Relaxed structures: Ba3NiO4

In Ba3NiO4, one Ni atom in 4 was replaced by C, Nb or Rh. All runs used one cell of 32 atoms, in which the atoms and the lattice relaxed.

C substituting for Ni in Ba3NiO4 (R-3c), 1 in 4, spin-polarized, relaxed in r2SCAN:
{"group": "R3", "cell": {"a": 7.795, "c": 33.359}, "sites": [["Ba", "9b", 0, 0.592, 0.6248], ["Ba", "9b", 0.0001, 0.5823, 0.1248], ["Ba", "9b", 0.0038, 0.4111, 0.371], ["Ba", "9b", 0.0778, 0.3372, 0.2119], ["C", "3a", 0, 0, 0.1248], ["Ni", "3a", 0, 0, 0.3774], ["Ni", "3a", 0, 0, 0.6248], ["Ni", "3a", 0, 0, 0.8721], ["O", "3a", 0, 0, 0.0016], ["O", "3a", 0, 0, 0.248], ["O", "3a", 0, 0, 0.4939], ["O", "3a", 0, 0, 0.7557], ["O", "9b", 0.0076, 0.7625, 0.8714], ["O", "9b", 0.0906, 0.4239, 0.2915], ["O", "9b", 0.0959, 0.6742, 0.0449], ["O", "9b", 0.166, 0, 0.1248]]}

C substituting for Ni in Ba3NiO4 (R-3c), 1 in 4, spin-polarized, relaxed in PBEsol:
{"group": "R3", "cell": {"a": 7.708, "c": 33.024}, "sites": [["Ba", "9b", 0, 0.5822, 0.1248], ["Ba", "9b", 0.0044, 0.4106, 0.3708], ["Ba", "9b", 0.0743, 0.7409, 0.9581], ["Ba", "9b", 0.0773, 0.3377, 0.212], ["C", "3a", 0, 0, 0.1247], ["Ni", "3a", 0, 0, 0.3784], ["Ni", "3a", 0, 0, 0.6247], ["Ni", "3a", 0, 0, 0.8711], ["O", "3a", 0, 0, 0.0015], ["O", "3a", 0, 0, 0.2482], ["O", "3a", 0, 0, 0.4941], ["O", "3a", 0, 0, 0.7554], ["O", "9b", 0, 0.1683, 0.1247], ["O", "9b", 0.0001, 0.2437, 0.6247], ["O", "9b", 0.0074, 0.7614, 0.8717], ["O", "9b", 0.0947, 0.6739, 0.0444]]}

Nb substituting for Ni in Ba3NiO4 (R-3c), 1 in 4, spin-polarized, relaxed in r2SCAN:
{"group": "R32", "cell": {"a": 7.89, "c": 33.608}, "sites": [["Ba", "9d", 0, 0.5685, 0], ["Ba", "9e", 0, 0.5882, 0.5], ["Ba", "18f", 0.0032, 0.4158, 0.2463], ["Nb", "3a", 0, 0, 0], ["Ni", "3b", 0, 0, 0.5], ["Ni", "6c", 0, 0, 0.2498], ["O", "6c", 0, 0, 0.1271], ["O", "6c", 0, 0, 0.3724], ["O", "9d", 0, 0.2337, 0], ["O", "9e", 0, 0.2363, 0.5], ["O", "18f", 0.0047, 0.7673, 0.7478]]}

Nb substituting for Ni in Ba3NiO4 (R-3c), 1 in 4, spin-polarized, relaxed in PBEsol:
{"group": "R32", "cell": {"a": 7.801, "c": 33.248}, "sites": [["Ba", "9d", 0, 0.5689, 0], ["Ba", "9e", 0, 0.588, 0.5], ["Ba", "18f", 0.0034, 0.4149, 0.2463], ["Nb", "3a", 0, 0, 0], ["Ni", "3b", 0, 0, 0.5], ["Ni", "6c", 0, 0, 0.2521], ["O", "6c", 0, 0, 0.1274], ["O", "6c", 0, 0, 0.3727], ["O", "9d", 0, 0.2353, 0], ["O", "9e", 0, 0.2369, 0.5], ["O", "18f", 0.0045, 0.7657, 0.7483]]}

Rh substituting for Ni in Ba3NiO4 (R-3c), 1 in 4, spin-polarized, relaxed in r2SCAN:
{"group": "R32", "cell": {"a": 7.858, "c": 33.335}, "sites": [["Ba", "9d", 0, 0.5815, 0], ["Ba", "9e", 0, 0.5843, 0.5], ["Ba", "18f", 0.0007, 0.4169, 0.7505], ["Ni", "3b", 0, 0, 0.5], ["Ni", "6c", 0, 0, 0.2527], ["O", "6c", 0, 0, 0.1261], ["O", "6c", 0, 0, 0.3747], ["O", "9d", 0, 0.2451, 0], ["O", "9e", 0, 0.2313, 0.5], ["O", "18f", 0.0012, 0.7686, 0.2495], ["Rh", "3a", 0, 0, 0]]}

Rh substituting for Ni in Ba3NiO4 (R-3c), 1 in 4, spin-polarized, relaxed in PBEsol (doubtful):
{"group": "R32", "cell": {"a": 7.768, "c": 32.959}, "sites": [["Ba", "9d", 0, 0.581, 0], ["Ba", "9e", 0, 0.5851, 0.5], ["Ba", "18f", 0.0012, 0.4164, 0.7503], ["Ni", "3b", 0, 0, 0.5], ["Ni", "6c", 0, 0, 0.2504], ["O", "6c", 0, 0, 0.1257], ["O", "6c", 0, 0, 0.3746], ["O", "9d", 0, 0.2456, 0], ["O", "9e", 0, 0.2333, 0.5], ["O", "18f", 0, 0.7665, 0.2502], ["Rh", "3a", 0, 0, 0]]}
